Relaxed structures from a DFT study of In on Si's site in Si2ON2 (Cmc21)

They can include metastable forms and reference structures, such as a clean host or a free molecule. Learned potentials proposed many of the starting structures, and made any amorphous part.

A periodic cell (InN32O16Si31, charge -3), relaxed in HSE06:
80
Lattice="8.8846 -5.5009 0 -8.8846 -5.5009 0 0 -5.5009 -9.712" pbc="T T T"
Si -1.545 -10.217 -9.688
Si -2.787 -7.407 -9.688
O -4.537 -12.368 -9.573
O 4.52 -12.573 -9.546
Si 7.368 -10.022 -9.528
O 0.041 -9.908 -9.46
N 5.972 -8.977 -9.147
N 2.579 -14.374 -8.965
N -1.958 -11.736 -8.962
N 2.038 -11.668 -9.001
N 2.584 -8.939 -9.015
N 1.758 -6.311 -8.962
N 6.97 -11.679 -8.91
N -2.451 -8.954 -8.948
O 7.877 -9.471 -7.958
Si 6.24 -9.141 -7.379
Si -1.506 -11.881 -7.301
Si 1.676 -11.819 -7.331
Si -5.976 -9.097 -7.349
Si -2.83 -9.123 -7.275
Si 2.989 -9.037 -7.332
Si 1.528 -6.337 -7.32
Si -1.597 -6.287 -7.227
O 0.093 -12.08 -7.113
O -4.403 -9.441 -7.038
O 4.541 -9.204 -7.03
O -0.029 -6.572 -6.88
N 2.56 -13.082 -6.568
N -6.9 -10.33 -6.564
N 2.066 -10.312 -6.582
N 2.476 -7.566 -6.558
N -2.346 -13.126 -6.508
N -1.913 -10.377 -6.531
N -2.432 -7.651 -6.505
N -2.343 -5.034 -6.314
Si -1.519 -10.202 -4.861
Si 1.659 -10.172 -4.914
Si -5.992 -7.464 -4.906
Si 2.918 -7.411 -4.92
Si 6.076 -7.449 -4.879
Si 1.544 -4.697 -4.918
Si -2.83 -7.469 -4.847
Si -1.652 -4.74 -4.827
O 0.069 -9.864 -4.693
O 4.496 -7.071 -4.69
O -0.045 -4.421 -4.708
O -4.417 -7.199 -4.607
N 1.97 -11.718 -4.21
N 2.595 -8.922 -4.175
N -1.912 -11.697 -4.093
N -2.43 -8.968 -4.082
N -6.446 -8.945 -4.139
N 6.434 -8.928 -4.052
N 1.968 -6.189 -4.128
N -1.937 -6.239 -4.034
Si 2.925 -9.088 -2.485
Si -7.275 -6.31 -2.523
Si 1.603 -6.344 -2.452
Si 2.85 -3.572 -2.47
Si -2.859 -9.125 -2.403
Si -1.558 -6.372 -2.388
Si 7.338 -6.293 -2.4
Si -2.803 -3.57 -2.393
O 0.034 -12.13 -2.259
O -4.462 -9.401 -2.297
O 4.505 -9.353 -2.182
O 0.03 -6.684 -2.178
N 1.993 -10.322 -1.917
N -6.413 -7.578 -1.726
N -2.53 -7.576 -1.683
N 2.548 -7.567 -1.715
N 1.941 -4.821 -1.706
N -1.991 -10.35 -1.629
N 6.499 -7.593 -1.637
N -1.907 -4.846 -1.65
In 0.955 -9.971 -0.104
Si -3.015 -7.421 -0.028
Si 2.95 -7.44 -0.027
Si 1.634 -4.668 -0.017
Si 2.793 -1.858 -0.03

A periodic cell (InN32O16Si31, net moment 1 μB), relaxed in HSE06:
80
Lattice="8.8846 -5.5009 0 -8.8846 -5.5009 0 0 -5.5009 -9.712" pbc="T T T"
Si -2.97 -12.882 -9.705
Si -1.572 -10.179 -9.693
O 4.516 -12.433 -9.574
Si 7.1 -10.083 -9.648
O -4.536 -12.433 -9.523
O 0.011 -9.887 -9.443
O -0.415 -14.928 -9.164
N 1.961 -11.727 -8.972
N 2.532 -8.995 -8.97
N 6.012 -8.93 -8.958
N -1.987 -11.686 -8.942
N 6.952 -11.658 -8.949
N -6.084 -8.876 -8.918
N -2.489 -8.917 -8.94
N 1.875 -6.358 -8.918
Si 1.576 -11.882 -7.3
Si -1.558 -11.842 -7.281
Si -5.898 -9.076 -7.274
Si -2.813 -9.075 -7.252
Si 2.844 -9.122 -7.268
Si -1.585 -6.29 -7.281
Si 5.924 -9.058 -7.247
Si 1.572 -6.36 -7.203
O 0.004 -12.22 -7.077
O -0.006 -6.62 -7.034
O -4.356 -9.422 -6.892
O 4.387 -9.42 -6.883
N 1.895 -10.352 -6.556
N -6.87 -10.34 -6.561
N -2.513 -13.055 -6.521
N 2.532 -13.091 -6.535
N -1.86 -10.313 -6.523
N 6.899 -10.296 -6.529
N -2.465 -7.554 -6.515
N 2.499 -7.601 -6.525
Si 1.593 -10.204 -4.865
Si -5.996 -7.463 -4.878
Si 2.918 -7.444 -4.866
Si -1.564 -4.66 -4.866
Si 1.599 -4.708 -4.883
Si -1.526 -10.155 -4.841
Si -2.856 -7.41 -4.847
Si 6.049 -7.396 -4.839
O 0.025 -4.386 -4.68
O 0.039 -9.827 -4.574
O -4.433 -7.121 -4.599
O 4.474 -7.074 -4.605
N 1.907 -11.761 -4.186
N 2.588 -8.969 -4.176
N -1.92 -11.654 -4.08
N -6.37 -8.976 -4.126
N -2.459 -8.912 -4.089
N 6.452 -8.899 -4.092
N -1.952 -6.157 -4.089
N 1.954 -6.222 -4.118
Si 2.944 -9.109 -2.503
Si -7.304 -6.365 -2.511
Si 2.859 -3.637 -2.457
Si -2.878 -9.067 -2.429
Si 1.575 -6.391 -2.442
Si -1.573 -6.335 -2.417
Si 7.329 -6.299 -2.402
Si -2.804 -3.567 -2.425
O 0.014 -12.118 -2.16
O -4.449 -9.409 -2.207
O 4.512 -9.376 -2.208
O -0.003 -6.705 -2.203
N 2.006 -10.366 -1.932
N -6.44 -7.64 -1.704
N -2.536 -7.554 -1.657
N 2.507 -7.628 -1.682
N 6.458 -7.575 -1.66
N 1.944 -4.876 -1.686
N -1.907 -4.82 -1.658
N -1.974 -10.302 -1.639
In 1.33 -9.96 -0.1
Si 2.869 -2.016 -0.06
Si 2.977 -7.408 -0.015
Si 1.574 -4.734 -0.011
Si -2.83 -1.903 -0.004

A periodic cell (InN32O16Si31, charge +1, net moment 2 μB), relaxed in HSE06:
80
Lattice="8.8846 -5.5009 0 -8.8846 -5.5009 0 0 -5.5009 -9.712" pbc="T T T"
Si -2.974 -12.878 -9.704
Si -1.567 -10.187 -9.685
Si 7.072 -10.072 -9.663
O 4.532 -12.438 -9.595
O -4.551 -12.432 -9.543
O 0.016 -9.902 -9.436
O -0.441 -14.854 -9.276
N 1.971 -11.736 -8.975
N 6.966 -11.646 -8.954
N 2.533 -9.006 -8.971
N 6.002 -8.925 -8.951
N -1.999 -11.686 -8.936
N -6.057 -8.887 -8.926
N -2.473 -8.915 -8.938
N 1.865 -6.364 -8.92
Si 1.571 -11.899 -7.307
Si -1.562 -11.846 -7.278
Si -5.876 -9.085 -7.273
Si -2.801 -9.074 -7.252
Si 2.843 -9.134 -7.269
Si -1.588 -6.283 -7.281
Si 5.914 -9.056 -7.242
Si 1.568 -6.369 -7.195
O 0.002 -12.233 -7.082
O -0.008 -6.609 -7.023
O -4.343 -9.432 -6.891
O 4.379 -9.43 -6.88
N 1.893 -10.365 -6.557
N -6.862 -10.346 -6.571
N -2.525 -13.053 -6.514
N 2.535 -13.1 -6.538
N -1.85 -10.312 -6.522
N 6.897 -10.29 -6.533
N 2.481 -7.618 -6.519
N -2.469 -7.547 -6.521
Si 1.572 -10.213 -4.882
Si -5.985 -7.469 -4.886
Si -2.857 -7.406 -4.853
Si 2.9 -7.444 -4.87
Si -1.562 -4.665 -4.871
Si 1.593 -4.707 -4.895
Si -1.539 -10.155 -4.84
Si 6.039 -7.407 -4.835
O 0.026 -4.384 -4.685
O -4.435 -7.111 -4.596
O 4.456 -7.123 -4.58
O 0.033 -9.843 -4.546
N 1.899 -11.765 -4.188
N -1.939 -11.656 -4.081
N -6.383 -8.973 -4.128
N 2.55 -8.975 -4.148
N -2.468 -8.91 -4.093
N 6.459 -8.906 -4.088
N -1.951 -6.159 -4.09
N 1.954 -6.219 -4.12
Si 3.013 -9.047 -2.519
Si -7.319 -6.437 -2.539
Si 2.855 -3.648 -2.467
Si -2.895 -9.051 -2.436
Si 1.562 -6.385 -2.448
Si -1.57 -6.342 -2.419
Si 7.295 -6.275 -2.406
Si -2.764 -3.574 -2.42
O -4.464 -9.387 -2.203
O 4.535 -9.395 -2.187
O -0.002 -6.722 -2.204
O 0.014 -11.979 -2.144
N 2.1 -10.401 -1.888
N -6.459 -7.641 -1.696
N -2.538 -7.55 -1.655
N 2.51 -7.63 -1.685
N 6.492 -7.584 -1.657
N 1.94 -4.877 -1.689
N -1.892 -4.829 -1.653
N -2.035 -10.304 -1.643
In 1.323 -9.974 -0.019
Si 2.994 -7.408 -0.009
Si 1.572 -4.745 -0.011
Si 2.864 -2.032 -0.044
Si -2.809 -1.904 0

A periodic cell (InN32O16Si31, charge +3), relaxed in HSE06:
80
Lattice="8.8846 -5.5009 0 -8.8846 -5.5009 0 0 -5.5009 -9.712" pbc="T T T"
Si -2.864 -12.901 -9.676
Si -1.611 -10.151 -9.709
O 4.416 -12.502 -9.628
Si 1.507 -10.056 -9.615
Si 7.248 -10.129 -9.573
O -4.42 -12.491 -9.501
O -0.041 -9.727 -9.546
O -0.119 -15.16 -9.314
N -1.901 -11.673 -8.953
N -2.562 -8.92 -8.963
N 6.86 -11.66 -8.933
N 1.93 -11.592 -8.931
N 6.222 -8.925 -8.928
N 2.445 -8.796 -8.91
N -6.097 -10.252 -8.841
N -6.568 -11.392 -8.723
Si 1.596 -11.884 -7.262
Si -1.535 -11.832 -7.269
Si -2.855 -9.101 -7.27
Si -1.62 -6.326 -7.276
Si -6.006 -9.305 -7.194
Si 2.858 -9.07 -7.233
Si 5.979 -9.055 -7.232
O -0.03 -6.711 -7.19
Si 1.514 -6.338 -7.118
O 0.029 -12.201 -7.049
O -4.419 -9.517 -7.022
O 4.415 -9.39 -6.971
N -6.369 -7.706 -6.628
N -2.503 -13.041 -6.515
N 1.949 -10.354 -6.53
N -1.862 -10.3 -6.527
N 6.947 -10.308 -6.512
N -2.52 -7.579 -6.527
N 2.478 -7.573 -6.473
N 1.851 -4.861 -6.375
Si -1.505 -10.155 -4.85
Si -6.014 -7.522 -4.91
Si -2.88 -7.44 -4.859
Si 1.629 -10.211 -4.844
Si 2.924 -7.432 -4.824
Si 6.025 -7.372 -4.844
Si -1.61 -4.656 -4.833
Si 1.508 -4.691 -4.739
O -4.46 -7.198 -4.621
O 4.459 -7.005 -4.572
O 0.067 -9.815 -4.51
O -0.046 -4.391 -4.447
N 1.933 -11.788 -4.197
N -1.903 -11.653 -4.088
N 2.616 -8.967 -4.127
N -2.44 -8.92 -4.082
N 6.369 -8.896 -4.099
N -1.998 -6.173 -4.092
N 1.907 -6.232 -4.069
N -6.383 -8.995 -4.034
Si 2.979 -9.176 -2.459
Si -7.291 -6.387 -2.51
Si 1.513 -6.409 -2.466
Si -2.828 -9.076 -2.43
Si -1.654 -6.32 -2.434
Si 7.381 -6.335 -2.436
Si 2.963 -3.63 -2.394
Si -2.821 -3.543 -2.428
O 0.04 -12.212 -2.188
O -0.049 -6.835 -2.158
O -4.368 -9.489 -2.132
O 4.514 -9.373 -2.091
N 1.92 -10.348 -1.885
N -1.752 -10.238 -1.661
N 2.375 -7.676 -1.654
N -6.382 -7.621 -1.666
N 6.42 -7.529 -1.672
N -1.907 -4.81 -1.683
N -2.49 -7.583 -1.64
In 0.321 -9.102 -1.477
N 2.183 -5.038 -1.505
Si 2.97 -6.644 -0.418
Si -2.867 -1.907 -0.016
Si 2.94 -1.869 -0.036

A periodic cell (InN32O16Si31, net moment 1 μB), relaxed in HSE06:
80
Lattice="8.8846 -5.5009 0 -8.8846 -5.5009 0 0 -5.5009 -9.712" pbc="T T T"
In 1.374 -15.58 -9.672
Si -2.992 -12.881 -9.708
Si -1.56 -10.183 -9.684
Si 7.114 -10.063 -9.658
Si 2.802 -7.481 -9.708
Si -2.803 -7.39 -9.703
O -4.551 -12.455 -9.558
O 4.534 -12.429 -9.593
O 0.024 -9.902 -9.44
O -0.393 -14.853 -9.303
N 1.967 -11.741 -8.976
N 2.581 -9.036 -8.98
N -2.001 -11.683 -8.94
N 6.979 -11.638 -8.94
N -6.05 -8.875 -8.926
N -2.471 -8.909 -8.937
N 6.031 -8.924 -8.949
N 1.76 -6.438 -8.926
Si 1.576 -11.9 -7.309
Si -1.562 -11.842 -7.283
Si -5.886 -9.1 -7.277
Si -2.809 -9.069 -7.252
Si 2.846 -9.126 -7.282
Si 1.546 -6.386 -7.273
Si -1.571 -6.279 -7.262
Si 5.914 -9.054 -7.244
O 0.002 -12.224 -7.079
O -4.345 -9.434 -6.887
O 4.384 -9.416 -6.863
O -0.024 -6.579 -6.9
N -6.87 -10.357 -6.576
N 1.907 -10.371 -6.56
N 2.532 -13.108 -6.541
N -2.521 -13.049 -6.516
N -1.855 -10.309 -6.525
N 6.89 -10.282 -6.524
N 2.46 -7.626 -6.526
N -2.48 -7.543 -6.521
Si 1.581 -10.22 -4.888
Si -5.991 -7.477 -4.89
Si -2.857 -7.405 -4.852
Si 2.88 -7.444 -4.889
Si -1.561 -4.658 -4.867
Si 1.59 -4.711 -4.91
Si -1.54 -10.156 -4.844
Si 6.026 -7.405 -4.84
O 0.023 -4.372 -4.671
O 0.034 -9.859 -4.558
O -4.437 -7.12 -4.597
O 4.444 -7.124 -4.597
N 1.909 -11.767 -4.189
N -1.958 -11.65 -4.082
N -6.384 -8.976 -4.128
N 2.541 -8.973 -4.15
N -2.454 -8.905 -4.093
N 6.453 -8.899 -4.083
N -1.959 -6.152 -4.086
N 1.951 -6.216 -4.121
Si 2.998 -9.041 -2.518
Si -7.312 -6.44 -2.537
Si 2.861 -3.63 -2.459
Si -2.886 -9.053 -2.434
Si 1.572 -6.371 -2.448
Si -1.569 -6.338 -2.417
Si 7.297 -6.274 -2.409
Si -2.774 -3.568 -2.416
O 0.01 -12.01 -2.185
O -4.453 -9.4 -2.226
O 4.526 -9.395 -2.193
O 0.002 -6.705 -2.209
N 2.082 -10.391 -1.896
N -6.441 -7.629 -1.697
N -2.531 -7.551 -1.658
N 2.521 -7.615 -1.692
N 6.484 -7.577 -1.653
N 1.946 -4.866 -1.688
N -1.895 -4.822 -1.652
N -2.016 -10.302 -1.641
Si 2.992 -7.408 -0.01
Si 1.593 -4.735 -0.004

A periodic cell (InN32O16Si31, charge +2, net moment 1 μB), relaxed in HSE06:
80
Lattice="8.8846 -5.5009 0 -8.8846 -5.5009 0 0 -5.5009 -9.712" pbc="T T T"
Si -2.898 -12.893 -9.683
Si -5.997 -12.772 -9.702
Si -1.608 -10.158 -9.702
O 4.421 -12.512 -9.632
Si 7.194 -10.118 -9.566
Si 1.528 -10.046 -9.612
O -0.033 -9.748 -9.553
O -4.433 -12.455 -9.548
O -0.207 -15.098 -9.224
N -1.905 -11.682 -8.952
N -2.551 -8.922 -8.953
N 6.853 -11.66 -8.925
N 1.933 -11.595 -8.93
N -6.163 -10.131 -8.875
N 6.149 -8.925 -8.931
N 2.445 -8.78 -8.909
N -6.667 -11.405 -8.779
Si 1.608 -11.91 -7.261
Si -1.531 -11.837 -7.271
Si -5.99 -9.353 -7.274
Si -2.854 -9.101 -7.256
Si -1.597 -6.321 -7.269
Si 2.838 -9.063 -7.234
Si 5.953 -9.054 -7.228
O -0.023 -6.69 -7.159
Si 1.542 -6.32 -7.208
O 0.031 -12.214 -7.059
O -4.399 -9.488 -6.958
O 4.396 -9.387 -6.943
N -6.361 -7.736 -6.646
N -2.505 -13.041 -6.514
N 1.951 -10.373 -6.536
N -1.849 -10.305 -6.528
N 6.932 -10.302 -6.512
N -2.496 -7.577 -6.523
N 2.441 -7.585 -6.472
N 1.894 -4.885 -6.375
Si -1.495 -10.159 -4.852
Si -6.004 -7.551 -4.935
Si -2.868 -7.441 -4.86
Si 1.64 -10.231 -4.85
Si 2.905 -7.439 -4.844
Si 6.018 -7.371 -4.843
Si -1.597 -4.654 -4.837
Si 1.532 -4.708 -4.757
O -4.451 -7.211 -4.631
O 4.449 -7.021 -4.581
O 0.077 -9.843 -4.528
O -0.029 -4.397 -4.469
N 1.947 -11.811 -4.211
N -1.92 -11.648 -4.082
N 2.624 -8.977 -4.139
N -2.417 -8.918 -4.08
N 6.386 -8.892 -4.097
N -1.994 -6.169 -4.087
N 1.912 -6.242 -4.056
N -6.376 -9.006 -4.028
Si 2.98 -9.187 -2.475
Si -7.287 -6.411 -2.523
Si 1.516 -6.401 -2.457
Si -2.807 -9.075 -2.428
Si -1.645 -6.319 -2.428
Si 7.381 -6.328 -2.43
Si 2.973 -3.612 -2.382
Si -2.814 -3.541 -2.428
O 0.037 -12.228 -2.214
O -4.353 -9.481 -2.144
O 4.517 -9.363 -2.107
O -0.043 -6.805 -2.133
N 1.919 -10.363 -1.929
N 6.425 -7.529 -1.666
N -1.913 -4.809 -1.677
N -1.746 -10.242 -1.645
N 2.363 -7.69 -1.646
N -6.386 -7.619 -1.649
N -2.48 -7.583 -1.638
N 2.202 -5.039 -1.501
In 0.43 -9.104 -1.318
Si 2.968 -6.663 -0.407
Si -2.861 -1.914 -0.009

A periodic cell (InN32O16Si31, charge -5), relaxed in HSE06:
80
Lattice="8.8846 -5.5009 0 -8.8846 -5.5009 0 0 -5.5009 -9.712" pbc="T T T"
O -4.64 -12.402 -9.68
Si -2.811 -7.435 -9.641
O 4.474 -12.568 -9.542
Si 7.302 -10.024 -9.522
Si -1.331 -10.274 -9.368
N 5.876 -9.037 -9.141
N 2.535 -14.381 -8.97
N -2.133 -11.854 -9.025
N 1.939 -11.672 -9.024
N 2.628 -8.98 -9.017
N 1.694 -6.358 -8.974
N 6.93 -11.67 -8.879
N -2.459 -8.931 -8.881
O -1.004 -14.882 -8.038
Si -1.366 -11.62 -7.487
Si -5.998 -9.09 -7.358
Si 6.279 -9.028 -7.373
Si 1.624 -11.818 -7.329
Si 3.01 -9.049 -7.336
Si 1.498 -6.359 -7.329
Si -2.851 -9.096 -7.229
Si -1.636 -6.273 -7.2
O -4.441 -9.414 -7.024
O 4.552 -9.168 -6.968
O 0.116 -12.185 -6.909
O -0.058 -6.575 -6.873
N 2.585 -13.065 -6.59
N -6.922 -10.343 -6.586
N 2.076 -10.319 -6.588
N 2.457 -7.581 -6.569
N -2.295 -13.026 -6.543
N -2.487 -7.596 -6.456
N -2.05 -10.352 -6.415
N 6.609 -10.454 -6.319
Si 1.643 -10.194 -4.926
Si -5.992 -7.476 -4.926
Si 2.936 -7.445 -4.936
Si 6.117 -7.427 -4.928
Si 1.55 -4.729 -4.932
Si -1.551 -10.206 -4.829
Si -2.829 -7.439 -4.791
Si -1.647 -4.706 -4.795
O 0.06 -9.883 -4.688
O 4.504 -7.101 -4.703
O -0.023 -4.445 -4.678
O -4.431 -7.197 -4.564
N 1.953 -11.745 -4.221
N -6.426 -8.975 -4.178
N 2.591 -8.953 -4.18
N 1.971 -6.228 -4.153
N -1.944 -11.682 -4.043
N -2.395 -8.932 -4.048
N 6.475 -8.89 -4.017
N -1.965 -6.193 -3.988
Si 2.95 -9.127 -2.489
Si 1.603 -6.384 -2.472
Si -7.294 -6.34 -2.536
Si 2.86 -3.61 -2.508
Si -2.845 -9.111 -2.4
Si 7.301 -6.3 -2.369
O 0.012 -12.09 -2.256
O -4.449 -9.377 -2.337
Si -1.585 -6.316 -2.312
Si -2.743 -3.598 -2.329
O 4.529 -9.344 -2.206
O 0.025 -6.683 -2.198
N 2.044 -10.379 -1.909
N -6.495 -7.651 -1.751
N -2.551 -7.587 -1.691
N 2.519 -7.621 -1.72
N 2.07 -4.909 -1.741
N -2.02 -10.35 -1.607
N 6.481 -7.584 -1.591
N -1.894 -4.841 -1.547
O 0.142 -4.075 -0.175
In 0.917 -9.996 -0.132
Si -3.121 -7.482 -0.056
Si 1.634 -4.644 -0.08
Si 2.716 -1.91 -0.054
Si 2.904 -7.443 -0.03

A periodic cell (InN32O16Si31, charge -4, net moment 1 μB), relaxed in HSE06:
80
Lattice="8.8846 -5.5009 0 -8.8846 -5.5009 0 0 -5.5009 -9.712" pbc="T T T"
Si -1.578 -10.252 -9.68
Si -2.817 -7.47 -9.699
O -4.511 -12.46 -9.559
O 4.529 -12.498 -9.599
Si 7.369 -10.18 -9.559
O 0.007 -9.928 -9.458
N 6.113 -9.009 -9.079
N 2.736 -14.368 -8.967
N -1.959 -11.77 -8.951
N 2.062 -11.632 -8.994
N -2.519 -9.015 -8.95
N 2.525 -8.896 -9.017
N 1.769 -6.208 -8.989
N -1.923 -6.292 -8.937
O 7.847 -9.924 -7.801
Si 1.533 -6.272 -7.364
Si -1.5 -11.911 -7.298
Si 1.686 -11.796 -7.331
Si 6.198 -9.228 -7.331
Si -5.928 -9.068 -7.343
Si 2.946 -8.994 -7.345
Si -1.517 -6.144 -7.267
Si -2.807 -9.105 -7.25
O 0.103 -12.096 -7.117
O 4.505 -9.184 -7.08
O -4.375 -9.415 -6.93
O 0.011 -6.594 -6.844
N 2.572 -13.046 -6.56
N -6.896 -10.276 -6.569
N 2.038 -10.277 -6.58
N 2.49 -7.513 -6.577
N -2.289 -13.204 -6.509
N -1.913 -10.41 -6.533
N -2.36 -7.639 -6.52
N -2.502 -5.099 -6.222
Si -1.528 -10.221 -4.863
Si 1.652 -10.144 -4.905
Si -2.816 -7.473 -4.886
Si 6.092 -7.487 -4.886
Si -5.992 -7.429 -4.895
Si 2.922 -7.374 -4.942
Si 1.533 -4.663 -4.932
Si -1.685 -4.78 -4.804
O 0.055 -9.866 -4.687
O 4.517 -7.081 -4.731
O -0.073 -4.436 -4.743
O -4.408 -7.212 -4.61
N 1.991 -11.672 -4.183
N 2.583 -8.878 -4.19
N -1.905 -11.732 -4.111
N -2.45 -8.989 -4.098
N -6.488 -8.9 -4.127
N 1.997 -6.142 -4.135
N 6.423 -8.955 -4.035
N -1.931 -6.277 -4.01
Si 2.902 -9.058 -2.494
Si 1.629 -6.305 -2.46
Si -7.306 -6.246 -2.487
Si 2.823 -3.514 -2.461
Si -2.876 -9.152 -2.423
Si -1.546 -6.413 -2.375
Si 7.313 -6.343 -2.412
Si -2.833 -3.621 -2.388
O 0.014 -12.153 -2.286
O -4.489 -9.36 -2.296
O 4.472 -9.408 -2.2
O 0.056 -6.65 -2.212
N 1.89 -10.227 -1.921
N -2.064 -10.416 -1.654
N -2.5 -7.63 -1.667
N -6.412 -7.514 -1.719
N 2.616 -7.507 -1.746
N 1.921 -4.776 -1.705
N 6.487 -7.653 -1.647
N -1.939 -4.895 -1.639
In 0.805 -9.452 -0.217
Si -2.979 -7.478 -0.011
Si 2.967 -7.414 -0.03
Si 1.61 -4.646 -0.015
Si 2.765 -1.795 -0.013

A periodic cell (InN32O16Si31, charge +3), relaxed in DD-RSH-CAM:
80
Lattice="8.8846 -5.5009 0 -8.8846 -5.5009 0 0 -5.5009 -9.712" pbc="T T T"
Si -2.874 -12.904 -9.677
O 4.433 -12.51 -9.7
Si -1.617 -10.158 -9.709
Si 1.514 -10.079 -9.606
Si 7.222 -10.13 -9.574
O -0.037 -9.815 -9.57
O -4.433 -12.545 -9.536
O -0.157 -15.175 -9.321
N -2.522 -8.902 -8.957
N -1.95 -11.661 -8.941
N 6.835 -11.651 -8.92
N 1.973 -11.595 -8.92
N 6.232 -8.915 -8.92
N 2.415 -8.801 -8.895
N -6.09 -10.291 -8.814
N -6.555 -11.418 -8.694
Si 1.601 -11.885 -7.264
Si -1.542 -11.818 -7.272
Si -2.841 -9.083 -7.272
Si -1.621 -6.308 -7.272
Si -5.992 -9.309 -7.181
Si 2.849 -9.071 -7.226
Si 5.975 -9.038 -7.23
O -0.029 -6.626 -7.205
O 0.028 -12.135 -7.099
O -4.411 -9.445 -7.064
Si 1.516 -6.336 -7.104
O 4.409 -9.317 -6.994
N -6.412 -7.727 -6.608
N -2.469 -13.043 -6.503
N 1.987 -10.376 -6.515
N -1.894 -10.302 -6.516
N 6.907 -10.307 -6.502
N -2.477 -7.581 -6.514
N 2.426 -7.595 -6.453
N 1.917 -4.887 -6.347
Si -6.018 -7.537 -4.901
Si -2.874 -7.446 -4.858
Si -1.508 -10.163 -4.849
Si 1.634 -10.227 -4.841
Si 2.916 -7.445 -4.824
Si 6.031 -7.382 -4.841
Si -1.615 -4.665 -4.833
O -4.457 -7.274 -4.665
Si 1.516 -4.708 -4.73
O 0.068 -9.887 -4.552
O 4.459 -7.074 -4.614
O -0.043 -4.46 -4.498
N 1.976 -11.786 -4.176
N -1.941 -11.641 -4.075
N 2.58 -8.961 -4.116
N -2.403 -8.909 -4.069
N 6.41 -8.888 -4.087
N -2.033 -6.166 -4.078
N -6.419 -8.992 -4.011
N 1.942 -6.229 -4.047
Si 2.971 -9.16 -2.465
Si -7.285 -6.378 -2.503
Si 1.506 -6.403 -2.459
Si -2.823 -9.062 -2.428
Si -1.653 -6.307 -2.429
Si 7.377 -6.323 -2.436
Si 2.958 -3.622 -2.385
Si -2.817 -3.531 -2.427
O 0.041 -12.149 -2.228
O -4.371 -9.423 -2.159
O -0.051 -6.776 -2.179
O 4.507 -9.297 -2.137
N 1.936 -10.342 -1.889
N -1.774 -10.236 -1.654
N 6.463 -7.537 -1.662
N -1.948 -4.811 -1.671
N 2.341 -7.676 -1.641
N -6.419 -7.629 -1.645
N -2.456 -7.584 -1.629
N 2.203 -5.048 -1.49
In 0.347 -9.119 -1.445
Si 2.982 -6.65 -0.424
Si -2.854 -1.903 -0.022
Si 2.928 -1.889 -0.024

A periodic cell (InN32O16Si31, charge +2, net moment 1 μB), relaxed in DD-RSH-CAM:
80
Lattice="8.8846 -5.5009 0 -8.8846 -5.5009 0 0 -5.5009 -9.712" pbc="T T T"
O -4.481 -12.483 -9.582
Si 1.519 -10.086 -9.608
Si 7.128 -10.103 -9.635
O -0.036 -9.835 -9.611
O -0.321 -15.147 -9.122
N -1.976 -11.648 -8.959
N -2.514 -8.885 -8.964
N 6.138 -8.89 -8.952
N 1.988 -11.617 -8.937
N 6.812 -11.63 -8.926
N 2.409 -8.802 -8.895
N -6.298 -10.137 -8.764
N -6.669 -11.451 -8.714
Si 1.608 -11.921 -7.284
Si -1.548 -11.809 -7.298
Si -2.829 -9.064 -7.28
Si 5.956 -9.022 -7.254
Si -1.618 -6.284 -7.29
Si -5.971 -9.368 -7.167
Si 2.84 -9.088 -7.233
O -0.035 -6.605 -7.172
O 0.025 -12.146 -7.148
Si 1.532 -6.36 -7.14
O -4.386 -9.439 -7.046
O 4.399 -9.311 -6.976
N -6.432 -7.778 -6.617
N -2.474 -13.028 -6.524
N 2.003 -10.42 -6.54
N -1.881 -10.292 -6.538
N 6.889 -10.288 -6.521
N -2.479 -7.56 -6.523
N 2.387 -7.64 -6.45
N 1.982 -4.961 -6.306
Si 1.624 -10.26 -4.876
Si -1.505 -10.151 -4.864
Si -6.037 -7.578 -4.914
Si -2.883 -7.441 -4.866
Si 6.038 -7.366 -4.858
Si -1.618 -4.662 -4.857
Si 2.908 -7.467 -4.847
O -4.476 -7.302 -4.687
Si 1.524 -4.764 -4.716
O 0.073 -9.906 -4.625
O 4.454 -7.091 -4.643
O -0.038 -4.492 -4.545
N 1.948 -11.823 -4.207
N 2.59 -9 -4.167
N -1.943 -11.625 -4.085
N -2.393 -8.898 -4.087
N 6.445 -8.865 -4.108
N -2.07 -6.142 -4.091
N -6.437 -9.023 -4.003
N 1.943 -6.283 -4.015
Si 3.009 -9.182 -2.55
Si -7.273 -6.413 -2.526
Si -2.807 -9.049 -2.435
Si 1.452 -6.457 -2.443
Si -1.68 -6.282 -2.438
Si 7.372 -6.26 -2.428
Si 2.955 -3.636 -2.378
Si -2.779 -3.485 -2.448
O 0.049 -12.048 -2.223
O -4.374 -9.388 -2.203
O 4.534 -9.148 -2.198
O -0.09 -6.553 -2.175
N 2.151 -10.451 -1.924
N -2.501 -7.551 -1.655
N 6.529 -7.529 -1.664
N -2.012 -4.794 -1.675
N -1.905 -10.269 -1.634
N -6.479 -7.682 -1.63
N 2.307 -7.732 -1.6
N 2.252 -5.101 -1.478
In 1.198 -9.374 -0.525
Si 3.008 -6.59 -0.477
O 4.45 -6.991 -0.052
Si -2.928 -7.372 0
Si -1.631 -4.649 -0.02
Si -2.835 -1.888 -0.042
Si 2.864 -1.827 -0.003
